Relaxed structures: BaTi3O6

In BaTi3O6, every Ti atom was replaced by Zr or Hf. Each began in the structure of BaTi3O6, and the atoms and the lattice relaxed within its symmetry.

BaTi3O6 (P4/mmm), spin-polarized, unstable to distortion according to a learned potential, relaxed in PBE (VASP):
{"group": "P4/mmm", "cell": {"a": 3.954, "c": 7.781}, "sites": [["Ba", "1d", 0.5, 0.5, 0.5], ["O", "1a", 0, 0, 0], ["O", "1b", 0, 0, 0.5], ["O", "4i", 0, 0.5, 0.224], ["Ti", "1c", 0.5, 0.5, 0], ["Ti", "2g", 0, 0, 0.2377]]}

BaZr3O6 (P4/mmm), unstable to distortion according to a learned potential, relaxed in PBE (VASP):
{"group": "P4/mmm", "cell": {"a": 4.175, "c": 8.284}, "sites": [["Ba", "1d", 0.5, 0.5, 0.5], ["O", "1a", 0, 0, 0], ["O", "1b", 0, 0, 0.5], ["O", "4i", 0, 0.5, 0.2266], ["Zr", "1c", 0.5, 0.5, 0], ["Zr", "2g", 0, 0, 0.2414]]}

BaHf3O6 (P4/mmm), unstable to distortion according to a learned potential, relaxed in PBE (VASP):
{"group": "P4/mmm", "cell": {"a": 4.136, "c": 8.214}, "sites": [["Ba", "1d", 0.5, 0.5, 0.5], ["Hf", "1c", 0.5, 0.5, 0], ["Hf", "2g", 0, 0, 0.2414], ["O", "1a", 0, 0, 0], ["O", "1b", 0, 0, 0.5], ["O", "4i", 0, 0.5, 0.2258]]}

BaHf3O6 (P4/mmm), held on the lattice of BaTi3O6, relaxed in PBE (VASP):
{"group": "P4/mmm", "cell": {"a": 3.954, "c": 7.781}, "sites": [["Ba", "1d", 0.5, 0.5, 0.5], ["Hf", "1c", 0.5, 0.5, 0], ["Hf", "2g", 0, 0, 0.2439], ["O", "1a", 0, 0, 0], ["O", "1b", 0, 0, 0.5], ["O", "4i", 0, 0.5, 0.2068]]}
